Orthorhombic Co2Te2O9 from first principles

The starting structure is that of Te2V2O9 (Fdd2), with V replaced by Co.

Method
VASP relaxed the atoms and the lattice in PBE+U, with PBE PAW potentials (O, Co, Te), a 520 eV cutoff, Gaussian smearing of 0.05 eV, U = 3.32 eV on Co d and 5×5×5 k-points along the computed cell's own vectors. r2SCAN was run once at that geometry, with no U, from the same starting spins. The spins are collinear and spin–orbit coupling is left out, so no moment has an orbital part. An atom's moment is the part within a sphere round it, so the atoms' moments needn't add up to the cell's. In a test, such moments on V to Ni lay typically 0.2 to 0.4 μB from measured ordered moments. In a test, a search of spin orders like the one below ended with antiparallel spins for three in four known antiferromagnets, and with parallel ones for seven in eight ferromagnets.

Computing times, on virtual CPUs of a shared Intel Xeon server
Method | k-points | Work | Runs | Total CPU time
PBE+U (VASP) | 5×5×5 | 1 cell of 26 atoms, relaxed | 14 | 29 h
r2SCAN (VASP) | 5×5×5 | 1 cell of 26 atoms, fixed geometry | 1 | 2 h
A total includes any relaxation, mostly from another method's geometry, and further runs for band edges, spin states, other properties or references, whose cells and meshes can differ.

A machine-learned potential finds that the relaxed structure, once disturbed, distorts and gains about 22 meV per atom or more. The atoms moved far, or the cell changed much in shape, as it relaxed. So its bonds may not be those of the starting structure. In a metal, r2SCAN tends to overstate moments. The PBE+U formation energy is against the pure elements, each relaxed by the same method but with no U on Co. It includes the fitted corrections of Wang et al. (2021) that the Materials Project uses: −0.687 eV for each O and −1.638 eV for each Co. In a test on known compounds, such values lay typically 0.05 eV per atom from measured enthalpies, and over 0.18 in one case of ten. It doesn't show whether the crystal is stable against other compounds.

Structure
The crystal is orthorhombic, Fdd2 (No. 43), with a = 6.198 Å, b = 24.905 Å, c = 7.922 Å. These and the sites are of the conventional cell, and the computed one has 26 atoms.

Element | Site | Position | Spin moment in PBE+U (μB) | Spin moment in r2SCAN (μB)
O | 16b | 0.1821, 0.0424, 0.7257 | 0.04 | 0.05
O | 8a | 0, 0, 0.3849 | 0.06 | 0.08
O | 16b | 0.0375, 0.3984, 0.0004 | 0.02 | 0.06
O | 16b | 0.1272, 0.2087, 0.1947 | 0.05 | 0.10
O | 16b | 0.0316, 0.1041, 0.1562 | 0.21 | 0.35
Co | 16b | 0.0165, 0.1541, 0.3323 | 0.89 | 0.78
Te | 16b | 0.0105, 0.2864, 0.2140 | 0.03 | 0.05

Results
Property | Method and value
Net spin moment of the 26-atom cell | PBE+U gives 5.41 μB, r2SCAN gives 6.12 μB
Formation energy | PBE+U gives −1.075 eV/atom
Volume | PBE+U gives 11.76 Å³ per atom

In PBE+U the state given has parallel spins, and no gap or one of under 0.1 eV. Its spins started with sizes of 0.6 μB on Co. The crystal was first relaxed from a start with parallel spins, and two other patterns of signs were then tried at that geometry. The first state is the one given. The nearest other had antiparallel spins that cancel, and lay 5 meV per atom of Co above it. So small a difference leaves the true order open. The relaxation kept the symmetry of the atoms and their starting spins. Any distortions of under 0.02 Å were then averaged out. r2SCAN reached another spin state than PBE+U did.